Relaxed structures from a DFT study of Gd on In's site in InP (F-43m)

They can include metastable forms and reference structures, such as a clean host or a free molecule. Learned potentials proposed many of the starting structures, and made any amorphous part.

A periodic cell (GdIn26P27), relaxed in r2SCAN+rVV10:
54
Lattice="-8.8286 0 8.8286 0 8.8286 8.8286 -8.8286 8.8286 0" pbc="T T T"
In -5.89 2.964 2.939
In -2.978 0.021 2.974
In -8.839 5.854 2.991
P -4.413 4.425 4.414
P -7.36 7.366 4.409
P -10.302 10.309 4.416
In -5.854 0.023 5.852
In -8.824 2.954 5.89
In -2.94 2.961 5.886
In -11.77 5.896 5.889
In -5.885 5.906 5.879
In -8.832 8.838 5.884
In -5.89 11.778 5.889
P -7.352 4.43 7.351
P -10.299 7.363 7.359
P -4.414 7.365 7.356
P -13.239 10.311 7.354
P -7.36 10.303 7.359
P -10.298 13.257 7.358
In -11.768 2.954 8.835
In -5.882 2.964 8.818
In -14.666 5.854 8.821
In -8.828 5.894 8.828
In -2.992 5.857 8.828
In -11.774 8.84 8.825
In -5.885 8.839 8.829
In -8.83 11.784 8.827
Gd -8.807 17.51 8.851
P -10.304 4.43 10.305
P -13.246 7.366 10.298
P -7.358 7.364 10.299
P -10.297 10.305 10.297
P -4.42 10.311 10.304
P -16.14 10.37 10.343
P -13.261 13.226 10.306
P -7.361 13.258 10.297
P -10.435 16.07 10.426
In -8.836 2.963 11.774
In -11.775 5.906 11.773
In -5.89 5.896 11.766
In -8.827 8.84 11.772
In -14.698 8.855 11.787
In -11.769 11.779 11.767
P -10.298 7.366 13.244
P -13.237 10.317 13.249
P -7.354 10.311 13.239
P -16.177 13.227 13.224
P -13.243 16.182 13.244
P -10.309 13.22 13.268
In -8.825 5.858 14.667
In -11.777 8.853 14.708
P -16.056 16.071 16.055
P -10.323 10.345 16.166
P -13.219 13.22 16.179

A periodic cell (GdIn26P27, charge +2), relaxed in r2SCAN+rVV10:
54
Lattice="-8.8286 0 8.8286 0 8.8286 8.8286 -8.8286 8.8286 0" pbc="T T T"
In -2.666 2.768 0.203
Gd -8.097 7.895 0.721
P -7.517 7.447 4.238
P -4.481 4.511 4.349
P -10.369 10.361 4.346
In -3.237 8.586 5.593
In -5.963 6.028 5.737
In -3.024 3.001 5.8
In -0.054 5.83 5.819
In -8.923 8.911 5.832
In -11.722 5.791 5.935
In -5.917 11.791 5.924
In -8.634 2.765 6.165
P -7.342 4.612 7.314
P -10.334 7.404 7.327
P -7.403 10.306 7.327
P -13.309 10.361 7.281
P -10.362 13.236 7.295
P -4.474 7.383 7.368
P -9.29 1.396 8.378
In -5.843 3.131 8.708
In -11.828 8.913 8.735
In -3.006 5.829 8.778
In -8.83 6.023 8.829
In -5.926 8.905 8.832
In -8.882 11.791 8.775
P -16.538 10.688 9.941
P -13.427 7.451 10.136
P -7.417 13.291 10.24
P -10.346 4.615 10.319
P -7.332 7.408 10.325
P -10.331 10.305 10.255
P -4.416 10.279 10.331
P -13.259 13.24 10.325
P -10.489 15.965 10.446
In -11.928 6.03 11.692
In -8.828 8.903 11.732
In -14.794 8.986 11.699
In -11.734 11.791 11.739
In -5.923 11.823 11.738
In -8.943 3.131 11.809
In -5.881 5.923 11.777
In -11.829 17.609 11.819
In -9.006 14.482 11.921
P -10.295 7.383 13.181
P -7.33 10.278 13.243
P -13.326 10.37 13.159
P -16.16 13.241 13.229
P -13.186 16.089 13.295
P -10.272 12.965 13.471
In -14.665 17.608 14.65
P -16.035 15.961 15.989
P -13.012 12.963 16.215
In -14.565 14.479 17.477

A periodic cell (GdIn63P64), relaxed in r2SCAN+rVV10:
128
Lattice="-11.7714 0 11.7714 0 11.7714 11.7714 -11.7714 11.7714 0" pbc="T T T"
In -2.96 2.957 0.003
In -5.88 5.876 0.005
In -5.888 2.944 2.946
In -8.83 5.887 2.942
In -2.945 5.89 2.945
In -8.801 11.772 2.97
In -11.771 14.733 2.965
P -4.417 4.418 4.415
P -7.359 7.36 4.412
P -10.303 10.296 4.413
P -13.249 13.241 4.414
In -8.826 2.944 5.884
In -2.947 2.944 5.885
In -11.768 5.876 5.891
In -5.887 5.892 5.884
In -0.004 5.878 5.883
In -14.717 8.823 5.895
In -8.831 8.829 5.885
In -11.775 11.77 5.884
In -5.883 11.761 5.888
In -8.831 14.708 5.889
P -7.356 4.418 7.355
P -10.302 7.355 7.356
P -4.415 7.36 7.356
P -13.243 10.299 7.358
P -7.36 10.296 7.358
P -16.188 13.241 7.354
P -10.304 13.239 7.358
P -13.247 16.184 7.356
In -5.885 2.944 8.824
In -11.77 2.957 8.812
In -14.71 5.88 8.834
In -8.828 5.89 8.826
In -2.944 5.887 8.827
In -17.648 8.823 8.827
In -11.772 8.827 8.828
In -5.888 8.828 8.829
In -14.716 11.772 8.826
In -8.83 11.77 8.829
In -2.964 11.769 8.808
In -11.774 14.714 8.827
In -5.886 14.707 8.833
In -8.826 17.641 8.826
P -10.296 4.416 10.297
P -13.241 7.355 10.302
P -7.356 7.355 10.301
P -16.184 10.299 10.3
P -10.301 10.298 10.3
P -4.416 10.295 10.302
P -19.127 13.242 10.294
P -13.244 13.24 10.299
P -7.36 13.239 10.303
P -16.186 16.184 10.295
P -10.303 16.181 10.301
P -13.244 19.128 10.298
In -11.771 5.882 11.772
In -5.889 5.878 11.767
In -14.714 8.827 11.771
In -8.829 8.827 11.771
In -17.658 11.77 11.768
In -11.772 11.77 11.771
In -5.886 11.77 11.774
In -20.578 14.733 11.771
In -14.716 14.714 11.768
In -8.829 14.714 11.773
In -11.773 17.657 11.771
In -14.753 20.56 11.777
Gd -11.764 23.492 11.779
P -13.245 4.416 13.247
P -16.187 7.356 13.242
P -10.301 7.355 13.242
P -19.128 10.296 13.24
P -13.242 10.298 13.242
P -7.359 10.299 13.243
P -16.184 13.239 13.239
P -10.3 13.241 13.243
P -4.417 13.241 13.249
P -19.117 16.191 13.246
P -13.241 16.181 13.24
P -7.358 16.184 13.246
P -10.301 19.128 13.243
P -21.997 13.311 13.317
P -16.206 19.102 13.256
P -13.342 21.967 13.341
In -8.832 5.881 14.711
In -17.657 8.829 14.712
In -11.771 8.827 14.714
In -5.895 8.823 14.716
In -14.714 11.77 14.713
In -8.827 11.772 14.716
In -17.654 14.709 14.712
In -11.77 14.714 14.714
In -14.717 17.641 14.717
In -14.749 23.534 14.748
In -11.78 20.558 14.754
P -13.241 7.355 16.187
P -16.184 10.296 16.184
P -10.3 10.299 16.185
P -19.112 13.244 16.202
P -13.239 13.239 16.184
P -7.355 13.24 16.188
P -22.068 16.191 16.197
P -16.187 16.172 16.19
P -10.297 16.184 16.186
P -19.129 19.115 16.185
P -13.257 19.101 16.208
P -16.203 22.055 16.203
In -8.826 8.823 17.648
In -14.713 8.828 17.656
In -11.769 11.77 17.658
In -14.71 14.707 17.657
In -17.657 17.648 17.658
In -17.658 23.54 17.657
P -13.24 10.295 19.128
P -16.197 13.241 19.118
P -10.294 13.241 19.127
P -19.124 16.172 19.128
P -13.244 16.187 19.122
P -22.058 19.102 19.108
P -16.183 19.114 19.131
P -19.111 22.055 19.112
In -23.535 20.56 20.562
In -20.566 23.535 20.566
P -13.307 13.302 22.008
P -21.972 21.968 21.973
P -16.193 16.187 22.072
P -19.106 19.101 22.059
In -20.561 20.558 23.535

A periodic cell (GdIn26P27), relaxed in HSE06:
54
Lattice="-8.8286 0 8.8286 0 8.8286 8.8286 -8.8286 8.8286 0" pbc="T T T"
In -5.89 2.96 2.94
In -2.972 0.016 2.968
In -8.838 5.859 2.984
P -4.415 4.427 4.413
P -7.359 7.367 4.409
P -10.303 10.309 4.413
In -5.86 0.017 5.857
In -8.829 2.95 5.892
In -2.942 2.959 5.884
In -11.77 5.891 5.888
In -5.889 5.904 5.883
In -8.833 8.841 5.883
P -7.356 4.425 7.355
P -10.301 7.363 7.356
P -4.413 7.367 7.356
P -13.242 10.31 7.353
P -7.358 10.305 7.357
P -10.298 13.255 7.357
In -11.766 2.95 8.831
In -5.884 2.96 8.822
In -14.672 5.86 8.822
In -8.829 5.896 8.828
In -2.985 5.862 8.828
In -11.774 8.841 8.825
In -5.885 8.841 8.83
In -8.83 11.783 8.827
Gd -8.808 17.528 8.849
P -10.302 4.424 10.302
P -13.246 7.367 10.3
P -7.356 7.363 10.301
P -10.299 10.305 10.299
P -4.416 10.31 10.303
P -16.145 10.364 10.338
P -13.257 13.228 10.302
P -7.36 13.257 10.298
P -10.418 16.082 10.411
In -8.832 2.959 11.772
In -11.771 5.904 11.77
In -5.889 5.892 11.768
In -8.826 8.841 11.772
In -14.703 8.856 11.782
In -11.771 11.777 11.77
P -10.299 7.368 13.246
P -13.237 10.306 13.248
P -7.355 10.31 13.243
P -16.182 13.228 13.229
P -13.242 16.184 13.244
P -10.302 13.223 13.263
In -8.826 5.863 14.673
In -11.773 8.854 14.713
In -14.715 11.777 14.715
P -16.072 16.083 16.071
P -10.32 10.34 16.169
P -13.223 13.223 16.185

A periodic cell (GdIn26P27, charge +2), relaxed in HSE06:
54
Lattice="-8.8286 0 8.8286 0 8.8286 8.8286 -8.8286 8.8286 0" pbc="T T T"
In -2.687 2.826 0.182
Gd -8.193 8.001 0.63
P -7.514 7.42 4.266
P -4.468 4.486 4.362
P -10.354 10.35 4.352
In -3.252 8.562 5.578
In -3.009 2.978 5.817
In -0.047 5.819 5.824
In -5.94 6.005 5.757
In -8.91 8.902 5.844
In -5.92 11.784 5.92
In -8.65 2.824 6.143
P -7.331 4.619 7.32
P -10.334 7.398 7.325
P -13.304 10.349 7.3
P -7.397 10.303 7.333
P -10.351 13.226 7.307
P -4.466 7.38 7.374
P -9.33 1.465 8.334
In -5.854 3.115 8.714
In -11.815 8.903 8.747
In -3.003 5.818 8.784
In -8.826 6.032 8.833
In -5.913 8.91 8.835
In -8.87 11.786 8.788
P -16.572 10.705 9.909
P -13.395 7.423 10.142
P -10.34 4.621 10.328
P -7.329 7.419 10.329
P -10.325 10.302 10.26
P -4.394 10.295 10.317
P -13.266 13.233 10.323
P -7.4 13.265 10.257
P -10.496 15.957 10.448
In -11.906 6.007 11.716
In -14.761 8.877 11.729
In -8.824 8.909 11.744
In -11.738 11.783 11.737
In -5.911 11.798 11.747
In -8.941 3.116 11.8
In -5.882 5.918 11.776
In -11.82 17.62 11.808
In -8.982 14.489 11.895
P -10.287 7.38 13.19
P -13.332 10.353 13.155
P -16.164 13.234 13.22
P -7.341 10.294 13.263
P -13.2 16.117 13.283
P -10.282 12.992 13.451
In -11.74 14.64 14.745
In -14.676 17.62 14.661
P -16.034 15.955 15.985
P -13.033 12.992 16.204
In -14.591 14.489 17.502

A periodic cell (GdIn26P27), relaxed in DD-RSH-CAM:
54
Lattice="-8.8286 0 8.8286 0 8.8286 8.8286 -8.8286 8.8286 0" pbc="T T T"
In -5.89 2.961 2.94
In -2.972 0.018 2.968
In -8.838 5.859 2.985
P -4.415 4.427 4.413
P -7.359 7.368 4.408
P -10.302 10.31 4.413
In -5.86 0.019 5.857
In -8.828 2.949 5.894
In -2.941 2.96 5.885
In -11.77 5.891 5.888
In -5.888 5.904 5.883
In -8.833 8.84 5.883
P -7.356 4.426 7.354
P -10.301 7.363 7.356
P -4.412 7.368 7.355
P -13.241 10.311 7.354
P -7.359 10.305 7.358
P -10.298 13.257 7.358
In -11.765 2.949 8.832
In -5.886 2.959 8.822
In -14.671 5.859 8.822
In -8.829 5.895 8.828
In -2.986 5.862 8.828
In -11.774 8.84 8.825
In -5.885 8.84 8.83
In -8.83 11.783 8.827
Gd -8.807 17.522 8.85
P -10.302 4.425 10.302
P -13.247 7.368 10.3
P -7.356 7.363 10.3
P -10.299 10.305 10.299
P -4.417 10.311 10.303
P -16.148 10.361 10.334
P -13.258 13.227 10.302
P -7.361 13.258 10.297
P -10.419 16.082 10.412
In -8.833 2.958 11.771
In -11.772 5.905 11.77
In -5.889 5.892 11.768
In -8.826 8.84 11.772
In -14.704 8.857 11.781
In -11.771 11.777 11.77
P -10.3 7.369 13.246
P -13.237 10.307 13.248
P -7.356 10.311 13.242
P -16.182 13.227 13.228
P -13.242 16.185 13.244
P -10.303 13.223 13.264
In -8.826 5.863 14.672
In -11.772 8.855 14.714
In -14.715 11.777 14.715
P -16.071 16.083 16.07
P -10.316 10.337 16.173
P -13.222 13.222 16.185

A periodic cell (GdIn26P27, charge +2), relaxed in DD-RSH-CAM:
54
Lattice="-8.8286 0 8.8286 0 8.8286 8.8286 -8.8286 8.8286 0" pbc="T T T"
In -2.657 2.78 0.194
Gd -8.128 7.929 0.693
P -7.516 7.439 4.238
P -10.363 10.356 4.346
P -4.478 4.503 4.352
In -3.246 8.579 5.584
In -5.957 6.025 5.74
In -3.021 2.99 5.804
In -0.049 5.826 5.823
In -8.916 8.903 5.832
In -5.92 11.79 5.93
In -8.642 2.777 6.173
P -7.34 4.616 7.312
P -10.335 7.401 7.324
P -7.406 10.303 7.332
P -13.309 10.356 7.289
P -10.359 13.233 7.299
P -4.47 7.382 7.371
P -9.305 1.392 8.362
In -5.854 3.12 8.709
In -11.827 8.904 8.741
In -3.003 5.826 8.783
In -8.829 6.025 8.829
In -5.918 8.911 8.833
In -8.875 11.796 8.783
P -16.555 10.69 9.924
P -13.427 7.444 10.14
P -7.412 13.301 10.244
P -10.347 4.619 10.321
P -7.333 7.417 10.326
P -10.327 10.302 10.25
P -4.403 10.295 10.323
P -13.264 13.233 10.325
P -10.484 15.964 10.445
In -11.924 6.027 11.698
In -8.826 8.91 11.74
In -14.787 8.96 11.705
In -11.727 11.79 11.737
In -5.924 11.819 11.736
In -8.943 3.121 11.799
In -5.881 5.921 11.776
In -11.823 17.615 11.809
In -9.003 14.48 11.92
P -10.291 7.382 13.185
P -13.328 10.376 13.159
P -16.161 13.234 13.222
P -7.337 10.295 13.255
P -13.191 16.104 13.291
P -10.27 12.963 13.478
In -14.675 17.614 14.657
In -11.729 14.624 14.756
P -16.036 15.961 15.994
P -13.006 12.961 16.216
In -14.564 14.479 17.48
